Relaxed structures: TaNb3S4Se4

The amount of N in TaNb3S4Se4 was varied, by putting it in place of one S atom (site 1 of 4) in cells of 36 and 12 atoms. In each cell the atoms and the lattice relaxed.

N substituting for S (site 1 of 4) in TaNb3S4Se4 (P3m1), 8.33% N, relaxed in PBE+D3(BJ):
{"group": "P31m", "cell": {"a": 5.813, "c": 23.928}, "sites": [["N", "1a", 0, 0, 0.9561], ["Nb", "1a", 0, 0, 0.5051], ["Nb", "2b", "1/3", "2/3", 0.5052], ["Nb", "3c", 0, 0.6664, 0.7577], ["Nb", "3c", 0, 0.6789, 0.9906], ["S", "1a", 0, 0, 0.0635], ["S", "2b", "1/3", "2/3", 0.0549], ["S", "2b", "1/3", "2/3", 0.9279], ["S", "3c", 0, 0.3332, 0.8219], ["S", "3c", 0, 0.3335, 0.6928], ["Se", "3c", 0, 0.3329, 0.3135], ["Se", "3c", 0, 0.3329, 0.1711], ["Se", "3c", 0, 0.6665, 0.4336], ["Se", "3c", 0, 0.6668, 0.5765], ["Ta", "3c", 0, 0.6663, 0.2419]]}

N substituting for S (site 1 of 4) in TaNb3S4Se4 (P3m1), 25% N, relaxed in PBE+D3(BJ):
12
Lattice="3.3251 0 0 -1.6626 2.8796 0 0 0 23.4936" pbc="T T T"
S 0 1.92 1.182
Se 1.663 0.96 3.871
Ta 0 0 5.579
Se 1.663 0.96 7.304
Se 0 0 10.185
Nb 0 1.92 11.907
Se 0 0 13.627
S 1.663 0.96 16.413
Nb 0 0 17.974
S 1.663 0.96 19.526
N 0 1.92 22.164
Nb 0 0 22.976

N substituting for S (site 1 of 4) in TaNb3S4Se4 (P3m1), 25% N, relaxed in r2SCAN+D3(BJ):
12
Lattice="3.347 0 0 -1.6735 2.8986 0 0 0 24.2098" pbc="T T T"
S 0 1.932 1.14
Se 1.673 0.966 4.083
Ta 0 0 5.77
Se 1.673 0.966 7.472
Se 0 0 10.577
Nb 0 1.932 12.282
Se 0 0 13.982
S 1.673 0.966 16.975
Nb 0 0 18.525
S 1.673 0.966 20.069
N 0 1.932 22.841
Nb 0 0 23.647
